Crystal record: FeSn8 (P-62m)

FeSn8 was derived from CoSn8 (P-62m) by replacing Co by Fe.

We optimised the atoms and lattice with plane-wave r2SCAN in our DFT code, keeping the symmetry. For comparison we relaxed it with the hybrid HSE06 (our DFT code) and PBEsol (our DFT code).

Computing times, on virtual CPUs of a shared AMD EPYC server
Method | k-points | One run
r2SCAN (our DFT code) | 5×5×8 | 68 s on 1 CPU
PBEsol (our DFT code) | 5×5×8 | 44 s on 1 CPU
r2SCAN+rVV10 (our DFT code) | 5×5×8 | 48 s on 1 CPU
HSE06 (our DFT code) | 5×5×8 | 91 s on 8 CPUs
PBEsol+DMFT (w2dynamics) | 8×6×6 | not given
One run is the wall time to compute the 9-atom cell from scratch, at fixed geometry with those k-points, plus any analysis of its bands, orbitals and charges, which differs between methods. DMFT's k-points and times are for primitive cells, which can have fewer atoms, and one run covers its bands and all the iterations of its loop.

The properties listed below are for a state with no moment on Fe. HSE06 tends to make a metal's bands too wide and its moments too large, so a GGA is often nearer to measurement. The density of states is a broadened average over interpolated bands, and can be 20% or more from the value at the Fermi level itself.

Property | Method and value
Formation energy (eV/atom) | r2SCAN gives 0.253, HSE06 gives 0.321, PBEsol gives 0.010
Volume per atom (Å³) | r2SCAN gives 25.09, HSE06 gives 24.69, PBEsol gives 24.30
Bulk modulus (GPa) | PBEsol gives 57
Density of states at E_F (states/eV per atom) | r2SCAN gives 0.63, HSE06 gives 0.51, PBEsol gives 0.65
Highest phonon at Γ (cm⁻¹) | PBEsol gives 205

It has no band gap in r2SCAN, and the states at the Fermi level are mainly Sn p and Fe d. It has none in HSE06 either. Local-orbital vdW-DF2 in the program SIESTA disagrees on the volume per atom, giving 30.74 Å³. The tight-binding model GFN1-xTB has no result, as it relaxes the crystal to another structure. Dynamical mean-field theory (PBEsol+DMFT in w2dynamics; U = 6.6 eV and J = 0.82 eV on Fe d) describes the paramagnet at 600 K. Such results depend on U and J. The paramagnet is a Fermi liquid. It has a mass enhancement of 1.3 and no large unscreened d moment.

At 0 K, PBEsol finds no imaginary vibration at the zone centre, though the machine-learned potential PET-OMat-S finds it unstable against strain. In r2SCAN it is unstable against its elements.

The crystal is hexagonal (P-62m). Its primitive cell in fractional coordinates:
a, b, c = 7.997, 7.997, 4.077 Å; α, β, γ = 90°, 90°, 120°
Fe 0 0 0
Sn 0.3333 0.6667 0.5
Sn 0.6667 0.3333 0.5
Sn 0.3439 0 0
Sn 0.6561 0.6561 0
Sn 0 0.3439 0
Sn 0.7705 0 0.5
Sn 0.2295 0.2295 0.5
Sn 0 0.7705 0.5